Relaxed structures: TiNiGe2

Biaxial strain was applied to TiNiGe2 in the (001) plane. Positive strain is tensile. Indices refer to the conventional cell of the ordered crystal (Pmn21). The atoms and the rest of the lattice relaxed, so that the only stress is the imposed one.

TiNiGe2 (Pmn21), relaxed in LDA (CP2K):
{"group": "Pmn2_1", "cell": {"a": 3.805, "b": 5.751, "c": 5.072}, "sites": [["Ge", "2a", 0, 0.3916, 0.1519], ["Ge", "2a", 0, 0.8317, 0.3387], ["Ni", "2a", 0, 0.3636, 0.6646], ["Ti", "2a", 0, 0.8709, 0.8449]]}

TiNiGe2 (Pmn21), -0.75% biaxial strain in the (001) plane, relaxed in r2SCAN (VASP):
{"group": "Pmn2_1", "cell": {"a": 3.83, "b": 5.876, "c": 5.183}, "sites": [["Ge", "2a", 0, 0.3982, 0.1486], ["Ge", "2a", 0, 0.8366, 0.3364], ["Ni", "2a", 0, 0.3606, 0.6734], ["Ti", "2a", 0, 0.8639, 0.8416]]}

TiNiGe2 (Pmn21), -0.75% biaxial strain in the (001) plane, relaxed in PBEsol (VASP):
{"group": "Pmn2_1", "cell": {"a": 3.842, "b": 5.727, "c": 5.152}, "sites": [["Ge", "2a", 0, 0.386, 0.1488], ["Ge", "2a", 0, 0.8277, 0.3417], ["Ni", "2a", 0, 0.366, 0.6615], ["Ti", "2a", 0, 0.8735, 0.8479]]}

TiNiGe2 (Pmn21), -0.75% biaxial strain in the (001) plane, relaxed in LDA (CP2K):
{"group": "Pmn2_1", "cell": {"a": 3.777, "b": 5.706, "c": 5.095}, "sites": [["Ge", "2a", 0, 0.3865, 0.1521], ["Ge", "2a", 0, 0.8272, 0.3394], ["Ni", "2a", 0, 0.3666, 0.662], ["Ti", "2a", 0, 0.8748, 0.8465]]}

TiNiGe2 (Pmn21), -1.5% biaxial strain in the (001) plane, relaxed in r2SCAN (VASP):
{"group": "Pmn2_1", "cell": {"a": 3.801, "b": 5.832, "c": 5.212}, "sites": [["Ge", "2a", 0, 0.3949, 0.1462], ["Ge", "2a", 0, 0.8342, 0.3382], ["Ni", "2a", 0, 0.3616, 0.6716], ["Ti", "2a", 0, 0.8656, 0.844]]}

TiNiGe2 (Pmn21), -1.5% biaxial strain in the (001) plane, relaxed in PBEsol (VASP):
{"group": "Pmn2_1", "cell": {"a": 3.813, "b": 5.684, "c": 5.177}, "sites": [["Ge", "2a", 0, 0.3833, 0.1483], ["Ge", "2a", 0, 0.8254, 0.3425], ["Ni", "2a", 0, 0.367, 0.6598], ["Ti", "2a", 0, 0.8749, 0.8493]]}

TiNiGe2 (Pmn21), -1.5% biaxial strain in the (001) plane, relaxed in LDA (CP2K):
{"group": "Pmn2_1", "cell": {"a": 3.748, "b": 5.663, "c": 5.121}, "sites": [["Ge", "2a", 0, 0.3833, 0.1515], ["Ge", "2a", 0, 0.8245, 0.3405], ["Ni", "2a", 0, 0.368, 0.6599], ["Ti", "2a", 0, 0.8766, 0.8481]]}

TiNiGe2 (Pmn21), -2.25% biaxial strain in the (001) plane, relaxed in r2SCAN (VASP):
{"group": "Pmn2_1", "cell": {"a": 3.772, "b": 5.787, "c": 5.234}, "sites": [["Ge", "2a", 0, 0.3878, 0.1464], ["Ge", "2a", 0, 0.8283, 0.3393], ["Ni", "2a", 0, 0.3657, 0.6678], ["Ti", "2a", 0, 0.8711, 0.8465]]}

TiNiGe2 (Pmn21), -2.25% biaxial strain in the (001) plane, relaxed in PBEsol (VASP):
{"group": "Pmn2_1", "cell": {"a": 3.784, "b": 5.641, "c": 5.208}, "sites": [["Ge", "2a", 0, 0.3822, 0.1468], ["Ge", "2a", 0, 0.8248, 0.3435], ["Ni", "2a", 0, 0.3665, 0.6591], ["Ti", "2a", 0, 0.8745, 0.8507]]}

TiNiGe2 (Pmn21), -2.25% biaxial strain in the (001) plane, relaxed in LDA (CP2K):
{"group": "Pmn2_1", "cell": {"a": 3.72, "b": 5.62, "c": 5.149}, "sites": [["Ge", "2a", 0, 0.3812, 0.1506], ["Ge", "2a", 0, 0.8227, 0.3416], ["Ni", "2a", 0, 0.3683, 0.6581], ["Ti", "2a", 0, 0.8773, 0.8497]]}

TiNiGe2 (Pmn21), -2.25% biaxial strain in the (001) plane, other dimensions held, relaxed in r2SCAN (VASP):
{"group": "Pmn2_1", "cell": {"a": 3.772, "b": 5.787, "c": 5.159}, "sites": [["Ge", "2a", 0, 0.3782, 0.1522], ["Ge", "2a", 0, 0.8185, 0.34], ["Ni", "2a", 0, 0.3735, 0.6595], ["Ti", "2a", 0, 0.8816, 0.8483]]}

TiNiGe2 (Pmn21), -2.25% biaxial strain in the (001) plane, other dimensions held, relaxed in PBEsol (VASP):
{"group": "Pmn2_1", "cell": {"a": 3.784, "b": 5.641, "c": 5.126}, "sites": [["Ge", "2a", 0, 0.3783, 0.1492], ["Ge", "2a", 0, 0.8211, 0.3442], ["Ni", "2a", 0, 0.3702, 0.6552], ["Ti", "2a", 0, 0.8791, 0.8514]]}

TiNiGe2 (Pmn21), -2.25% biaxial strain in the (001) plane, other dimensions held, relaxed in LDA (CP2K):
{"group": "Pmn2_1", "cell": {"a": 3.72, "b": 5.62, "c": 5.073}, "sites": [["Ge", "2a", 0, 0.3781, 0.1521], ["Ge", "2a", 0, 0.82, 0.3424], ["Ni", "2a", 0, 0.3712, 0.6552], ["Ti", "2a", 0, 0.8808, 0.8504]]}
